HfTiS4 (P-6m2)

HfTiS4 was derived from TiO2 (C2/m) by replacing O by S, then relaxing it anew from the trigonal prismatic (2H) structure, then making a 1 + 1 superlattice of Ti and Hf (0001) planes.

Method
r2SCAN+D3(BJ): meta-GGA DFT (VASP), gave the structure
HSE06+D3(BJ): hybrid DFT (VASP), at the r2SCAN+D3(BJ) geometry
rev-vdW-DF2: plane-wave DFT (Quantum ESPRESSO), relaxed for itself

Computing times, on virtual CPUs of a shared Intel Xeon server
Method | k-points | One run
r2SCAN+D3(BJ) (VASP) | 12×12×3 | not given
r2SCAN+D3(BJ) (GPAW) | 12×12×3 | 3.1 min on 2 CPUs
rev-vdW-DF2 (Quantum ESPRESSO) | 12×12×3 | not given
v2-sregTM (VASP) | 12×12×3 | not given
r2SCAN+rVV10 (VASP) | 12×12×3 | not given
HSE06+D3(BJ) (VASP) | 7×7×2 | not given
RPA@r2SCAN (VASP) | n/a | not given
PBEsol+DMFT (w2dynamics) | 16×16×4 | not given
One run is the wall time to compute the 6-atom cell from scratch, at fixed geometry with those k-points, plus any analysis of its bands, orbitals and charges, which differs between methods. The RPA's time for a cell covers about twenty starts of its program, on the primitive cell and several k-meshes, which count as one run. DMFT's k-points and times are for primitive cells, which can have fewer atoms, and one run covers its bands and all the iterations of its loop.

The formation energy's elemental references include the S8 molecule. The density of states is a broadened average over interpolated bands, and can be 20% or more from the value at the Fermi level itself.

Structure
data_HfTiS4
_symmetry_space_group_name_H-M 'P-6m2'
_symmetry_Int_Tables_number 187
_cell_length_a 3.431
_cell_length_b 3.431
_cell_length_c 12.198
_cell_angle_alpha 90
_cell_angle_beta 90
_cell_angle_gamma 120
loop_
_atom_site_label
_atom_site_fract_x
_atom_site_fract_y
_atom_site_fract_z
Hf1 0.3333 0.6667 0
Ti1 0.6667 0.3333 0.5
S1 0.3333 0.6667 0.3793
S2 0.6667 0.3333 0.1288

Stability
The RPA's numerical error is about 5 meV per atom in a crystal with a clear gap and 15 in one without, or at times three times that, so it doesn't resolve smaller differences. In RPA@r2SCAN (VASP), at the r2SCAN+D3(BJ) geometry, this crystal's formation energy from the elements is −1.447 eV/atom.

Properties
Property | r2SCAN+D3(BJ) | HSE06+D3(BJ) | rev-vdW-DF2
Band gap (eV) | 0.11 | 0.64 | 0.00
Formation energy (eV/atom) | −1.508 | n/a | −1.398
Volume per atom (Å³) | 20.73 | n/a | 20.51
Density of states within 0.4 eV of E_F (states/eV per atom) | n/a | n/a | 0.42

Dynamical mean-field theory (PBEsol+DMFT in w2dynamics; U = 3.7 eV and J = 0.57 eV on Ti d; a static U of 3 eV on S p) describes the paramagnet at 600 K. Such results depend on U and J, and some true Mott insulators stay metals. The paramagnet is a semimetal, or has a gap too narrow to survive at this temperature. It has no large unscreened d moment.